Relaxed structures: Sn7Ge7Si2

In Sn7Ge7Si2, one Ge atom in 21 (site 3 of 7) was replaced by Ga, In or Pb. All runs used one cell of 48 atoms, in which the atoms and the lattice relaxed.

Sn7Ge7Si2 (P3m1), relaxed in BLYP (VASP):
{"group": "P3m1", "cell": {"a": 4.438, "c": 28.997}, "sites": [["Ge", "1a", 0, 0, 0.3278], ["Ge", "1b", "1/3", "2/3", 0.0453], ["Ge", "1b", "1/3", "2/3", 0.3011], ["Ge", "1b", "1/3", "2/3", 0.7951], ["Ge", "1c", "2/3", "1/3", 0.1735], ["Ge", "1c", "2/3", "1/3", 0.5794], ["Ge", "1c", "2/3", "1/3", 0.668], ["Si", "1a", 0, 0, 0.4148], ["Si", "1b", "1/3", "2/3", 0.9603], ["Sn", "1a", 0, 0, 0.8277], ["Sn", "1a", 0, 0, 0.93], ["Sn", "1b", "1/3", "2/3", 0.2063], ["Sn", "1b", "1/3", "2/3", 0.4451], ["Sn", "1b", "1/3", "2/3", 0.5465], ["Sn", "1b", "1/3", "2/3", 0.7006], ["Sn", "1c", "2/3", "1/3", 0.0783]]}

Sn7Ge7Si2 (P3m1), relaxed in r2SCAN+rVV10 (our DFT code):
{"group": "P3m1", "cell": {"a": 4.247, "c": 27.92}, "sites": [["Ge", "1a", 0, 0, 0.3271], ["Ge", "1b", "1/3", "2/3", 0.1737], ["Ge", "1b", "1/3", "2/3", 0.5796], ["Ge", "1b", "1/3", "2/3", 0.6678], ["Ge", "1c", "2/3", "1/3", 0.046], ["Ge", "1c", "2/3", "1/3", 0.3009], ["Ge", "1c", "2/3", "1/3", 0.7949], ["Si", "1a", 0, 0, 0.4142], ["Si", "1c", "2/3", "1/3", 0.9606], ["Sn", "1a", 0, 0, 0.828], ["Sn", "1a", 0, 0, 0.9296], ["Sn", "1b", "1/3", "2/3", 0.079], ["Sn", "1c", "2/3", "1/3", 0.2065], ["Sn", "1c", "2/3", "1/3", 0.4453], ["Sn", "1c", "2/3", "1/3", 0.5462], ["Sn", "1c", "2/3", "1/3", 0.7008]]}

Ga substituting for Ge (site 3 of 7) in Sn7Ge7Si2 (P3m1), 1 in 21, relaxed in r2SCAN (our DFT code):
{"group": "P31m", "cell": {"a": 7.38, "c": 28.077}, "sites": [["Ga", "1a", 0, 0, 0.8264], ["Ge", "1a", 0, 0, 0.3326], ["Ge", "1a", 0, 0, 0.4204], ["Ge", "2b", "1/3", "2/3", 0.3325], ["Ge", "2b", "1/3", "2/3", 0.4203], ["Ge", "2b", "1/3", "2/3", 0.8252], ["Ge", "3c", 0, 0.332, 0.9541], ["Ge", "3c", 0, 0.3334, 0.205], ["Ge", "3c", 0, 0.3352, 0.6996], ["Ge", "3c", 0, 0.6676, 0.6731], ["Si", "3c", 0, 0.3342, 0.0392], ["Si", "3c", 0, 0.6671, 0.5861], ["Sn", "1a", 0, 0, 0.9199], ["Sn", "2b", "1/3", "2/3", 0.9203], ["Sn", "3c", 0, 0.3296, 0.7941], ["Sn", "3c", 0, 0.3333, 0.2989], ["Sn", "3c", 0, 0.3335, 0.4543], ["Sn", "3c", 0, 0.3336, 0.5553], ["Sn", "3c", 0, 0.6669, 0.1717], ["Sn", "3c", 0, 0.6672, 0.0701]]}

Ga substituting for Ge (site 3 of 7) in Sn7Ge7Si2 (P3m1), 1 in 21, relaxed in PBEsol (our DFT code):
{"group": "P31m", "cell": {"a": 7.359, "c": 27.995}, "sites": [["Ga", "1a", 0, 0, 0.8264], ["Ge", "1a", 0, 0, 0.3326], ["Ge", "1a", 0, 0, 0.4207], ["Ge", "2b", "1/3", "2/3", 0.3326], ["Ge", "2b", "1/3", "2/3", 0.4206], ["Ge", "2b", "1/3", "2/3", 0.8251], ["Ge", "3c", 0, 0.3321, 0.954], ["Ge", "3c", 0, 0.3335, 0.2049], ["Ge", "3c", 0, 0.3352, 0.6994], ["Ge", "3c", 0, 0.6677, 0.6732], ["Si", "3c", 0, 0.3343, 0.0393], ["Si", "3c", 0, 0.6671, 0.5861], ["Sn", "1a", 0, 0, 0.9198], ["Sn", "2b", "1/3", "2/3", 0.9201], ["Sn", "3c", 0, 0.3293, 0.7939], ["Sn", "3c", 0, 0.3333, 0.2988], ["Sn", "3c", 0, 0.3335, 0.4546], ["Sn", "3c", 0, 0.3336, 0.5554], ["Sn", "3c", 0, 0.6669, 0.1716], ["Sn", "3c", 0, 0.6673, 0.07]]}

Ga substituting for Ge (site 3 of 7) in Sn7Ge7Si2 (P3m1), 1 in 21, relaxed in r2SCAN+rVV10 (our DFT code):
{"group": "P31m", "cell": {"a": 7.349, "c": 27.969}, "sites": [["Ga", "1a", 0, 0, 0.8264], ["Ge", "1a", 0, 0, 0.3326], ["Ge", "1a", 0, 0, 0.4204], ["Ge", "2b", "1/3", "2/3", 0.3325], ["Ge", "2b", "1/3", "2/3", 0.4204], ["Ge", "2b", "1/3", "2/3", 0.8252], ["Ge", "3c", 0, 0.3321, 0.954], ["Ge", "3c", 0, 0.3335, 0.205], ["Ge", "3c", 0, 0.3352, 0.6995], ["Ge", "3c", 0, 0.6677, 0.6732], ["Si", "3c", 0, 0.3343, 0.0393], ["Si", "3c", 0, 0.6671, 0.5861], ["Sn", "1a", 0, 0, 0.9198], ["Sn", "2b", "1/3", "2/3", 0.9201], ["Sn", "3c", 0, 0.3294, 0.794], ["Sn", "3c", 0, 0.3333, 0.2988], ["Sn", "3c", 0, 0.3335, 0.4544], ["Sn", "3c", 0, 0.3336, 0.5552], ["Sn", "3c", 0, 0.6669, 0.1717], ["Sn", "3c", 0, 0.6673, 0.0702]]}

In substituting for Ge (site 3 of 7) in Sn7Ge7Si2 (P3m1), 1 in 21, relaxed in r2SCAN (our DFT code):
{"group": "P31m", "cell": {"a": 7.402, "c": 28.171}, "sites": [["Ge", "1a", 0, 0, 0.3325], ["Ge", "1a", 0, 0, 0.4202], ["Ge", "2b", "1/3", "2/3", 0.3324], ["Ge", "2b", "1/3", "2/3", 0.42], ["Ge", "2b", "1/3", "2/3", 0.8256], ["Ge", "3c", 0, 0.3337, 0.2056], ["Ge", "3c", 0, 0.3344, 0.9557], ["Ge", "3c", 0, 0.3371, 0.698], ["Ge", "3c", 0, 0.6681, 0.6716], ["In", "1a", 0, 0, 0.8268], ["Si", "3c", 0, 0.3357, 0.0406], ["Si", "3c", 0, 0.6678, 0.5848], ["Sn", "1a", 0, 0, 0.9248], ["Sn", "2b", "1/3", "2/3", 0.9209], ["Sn", "3c", 0, 0.3334, 0.2991], ["Sn", "3c", 0, 0.3336, 0.4537], ["Sn", "3c", 0, 0.334, 0.5543], ["Sn", "3c", 0, 0.3443, 0.792], ["Sn", "3c", 0, 0.6672, 0.1726], ["Sn", "3c", 0, 0.6681, 0.0712]]}

In substituting for Ge (site 3 of 7) in Sn7Ge7Si2 (P3m1), 1 in 21, relaxed in PBEsol (our DFT code):
{"group": "P31m", "cell": {"a": 7.38, "c": 28.08}, "sites": [["Ge", "1a", 0, 0, 0.3325], ["Ge", "1a", 0, 0, 0.4204], ["Ge", "2b", "1/3", "2/3", 0.3325], ["Ge", "2b", "1/3", "2/3", 0.4202], ["Ge", "2b", "1/3", "2/3", 0.8256], ["Ge", "3c", 0, 0.3337, 0.2054], ["Ge", "3c", 0, 0.3347, 0.9556], ["Ge", "3c", 0, 0.3368, 0.6979], ["Ge", "3c", 0, 0.6682, 0.6718], ["In", "1a", 0, 0, 0.8269], ["Si", "3c", 0, 0.3358, 0.0407], ["Si", "3c", 0, 0.6679, 0.5848], ["Sn", "1a", 0, 0, 0.9248], ["Sn", "2b", "1/3", "2/3", 0.9208], ["Sn", "3c", 0, 0.3334, 0.2991], ["Sn", "3c", 0, 0.3337, 0.4539], ["Sn", "3c", 0, 0.3341, 0.5544], ["Sn", "3c", 0, 0.344, 0.7919], ["Sn", "3c", 0, 0.6673, 0.1724], ["Sn", "3c", 0, 0.6683, 0.0712]]}

In substituting for Ge (site 3 of 7) in Sn7Ge7Si2 (P3m1), 1 in 21, relaxed in r2SCAN+rVV10 (our DFT code):
{"group": "P31m", "cell": {"a": 7.37, "c": 28.06}, "sites": [["Ge", "1a", 0, 0, 0.3325], ["Ge", "1a", 0, 0, 0.4202], ["Ge", "2b", "1/3", "2/3", 0.3324], ["Ge", "2b", "1/3", "2/3", 0.42], ["Ge", "2b", "1/3", "2/3", 0.8257], ["Ge", "3c", 0, 0.3337, 0.2056], ["Ge", "3c", 0, 0.3346, 0.9556], ["Ge", "3c", 0, 0.337, 0.6979], ["Ge", "3c", 0, 0.6682, 0.6718], ["In", "1a", 0, 0, 0.8269], ["Si", "3c", 0, 0.3358, 0.0407], ["Si", "3c", 0, 0.6678, 0.5849], ["Sn", "1a", 0, 0, 0.9248], ["Sn", "2b", "1/3", "2/3", 0.9208], ["Sn", "3c", 0, 0.3334, 0.2991], ["Sn", "3c", 0, 0.3337, 0.4537], ["Sn", "3c", 0, 0.3341, 0.5543], ["Sn", "3c", 0, 0.3443, 0.7919], ["Sn", "3c", 0, 0.6673, 0.1725], ["Sn", "3c", 0, 0.6682, 0.0713]]}

Pb substituting for Ge (site 3 of 7) in Sn7Ge7Si2 (P3m1), 1 in 21, relaxed in r2SCAN (our DFT code):
{"group": "P31m", "cell": {"a": 7.419, "c": 28.152}, "sites": [["Ge", "1a", 0, 0, 0.3321], ["Ge", "1a", 0, 0, 0.4201], ["Ge", "2b", "1/3", "2/3", 0.3321], ["Ge", "2b", "1/3", "2/3", 0.42], ["Ge", "2b", "1/3", "2/3", 0.827], ["Ge", "3c", 0, 0.3337, 0.2058], ["Ge", "3c", 0, 0.3363, 0.6969], ["Ge", "3c", 0, 0.3364, 0.9563], ["Ge", "3c", 0, 0.6676, 0.6708], ["Pb", "1a", 0, 0, 0.8266], ["Si", "3c", 0, 0.3356, 0.0414], ["Si", "3c", 0, 0.6677, 0.5841], ["Sn", "1a", 0, 0, 0.9276], ["Sn", "2b", "1/3", "2/3", 0.922], ["Sn", "3c", 0, 0.3334, 0.2996], ["Sn", "3c", 0, 0.3336, 0.4528], ["Sn", "3c", 0, 0.334, 0.5534], ["Sn", "3c", 0, 0.3545, 0.7908], ["Sn", "3c", 0, 0.6672, 0.1733], ["Sn", "3c", 0, 0.6681, 0.0719]]}

Pb substituting for Ge (site 3 of 7) in Sn7Ge7Si2 (P3m1), 1 in 21, relaxed in PBEsol (our DFT code):
{"group": "P31m", "cell": {"a": 7.408, "c": 28.037}, "sites": [["Ge", "1a", 0, 0, 0.3322], ["Ge", "1a", 0, 0, 0.4203], ["Ge", "2b", "1/3", "2/3", 0.3321], ["Ge", "2b", "1/3", "2/3", 0.4201], ["Ge", "2b", "1/3", "2/3", 0.827], ["Ge", "3c", 0, 0.3338, 0.2058], ["Ge", "3c", 0, 0.3359, 0.6964], ["Ge", "3c", 0, 0.3367, 0.9565], ["Ge", "3c", 0, 0.6676, 0.6707], ["Pb", "1a", 0, 0, 0.8267], ["Si", "3c", 0, 0.3357, 0.0418], ["Si", "3c", 0, 0.6679, 0.5837], ["Sn", "1a", 0, 0, 0.9279], ["Sn", "2b", "1/3", "2/3", 0.9222], ["Sn", "3c", 0, 0.3334, 0.2998], ["Sn", "3c", 0, 0.3337, 0.4526], ["Sn", "3c", 0, 0.3342, 0.5533], ["Sn", "3c", 0, 0.3546, 0.7904], ["Sn", "3c", 0, 0.6673, 0.1736], ["Sn", "3c", 0, 0.6683, 0.0721]]}

Pb substituting for Ge (site 3 of 7) in Sn7Ge7Si2 (P3m1), 1 in 21, relaxed in BLYP (VASP):
{"group": "P31m", "cell": {"a": 7.721, "c": 29.131}, "sites": [["Ge", "1a", 0, 0, 0.3319], ["Ge", "1a", 0, 0, 0.4202], ["Ge", "2b", "1/3", "2/3", 0.3318], ["Ge", "2b", "1/3", "2/3", 0.4201], ["Ge", "2b", "1/3", "2/3", 0.8274], ["Ge", "3c", 0, 0.3336, 0.2055], ["Ge", "3c", 0, 0.3359, 0.957], ["Ge", "3c", 0, 0.3363, 0.6967], ["Ge", "3c", 0, 0.6673, 0.67], ["Pb", "1a", 0, 0, 0.8273], ["Si", "3c", 0, 0.3354, 0.0419], ["Si", "3c", 0, 0.6677, 0.5835], ["Sn", "1a", 0, 0, 0.9287], ["Sn", "2b", "1/3", "2/3", 0.9233], ["Sn", "3c", 0, 0.3334, 0.2995], ["Sn", "3c", 0, 0.3336, 0.4525], ["Sn", "3c", 0, 0.3339, 0.5534], ["Sn", "3c", 0, 0.354, 0.7909], ["Sn", "3c", 0, 0.6672, 0.1732], ["Sn", "3c", 0, 0.6678, 0.0714]]}

Pb substituting for Ge (site 3 of 7) in Sn7Ge7Si2 (P3m1), 1 in 21, relaxed in r2SCAN+rVV10 (our DFT code):
{"group": "P31m", "cell": {"a": 7.387, "c": 28.037}, "sites": [["Ge", "1a", 0, 0, 0.3321], ["Ge", "1a", 0, 0, 0.4201], ["Ge", "2b", "1/3", "2/3", 0.3321], ["Ge", "2b", "1/3", "2/3", 0.42], ["Ge", "2b", "1/3", "2/3", 0.827], ["Ge", "3c", 0, 0.3337, 0.2058], ["Ge", "3c", 0, 0.3362, 0.6969], ["Ge", "3c", 0, 0.3365, 0.9563], ["Ge", "3c", 0, 0.6677, 0.6709], ["Pb", "1a", 0, 0, 0.8266], ["Si", "3c", 0, 0.3357, 0.0414], ["Si", "3c", 0, 0.6678, 0.5841], ["Sn", "1a", 0, 0, 0.9275], ["Sn", "2b", "1/3", "2/3", 0.9219], ["Sn", "3c", 0, 0.3334, 0.2996], ["Sn", "3c", 0, 0.3336, 0.4528], ["Sn", "3c", 0, 0.3341, 0.5534], ["Sn", "3c", 0, 0.3545, 0.7908], ["Sn", "3c", 0, 0.6673, 0.1733], ["Sn", "3c", 0, 0.6682, 0.072]]}
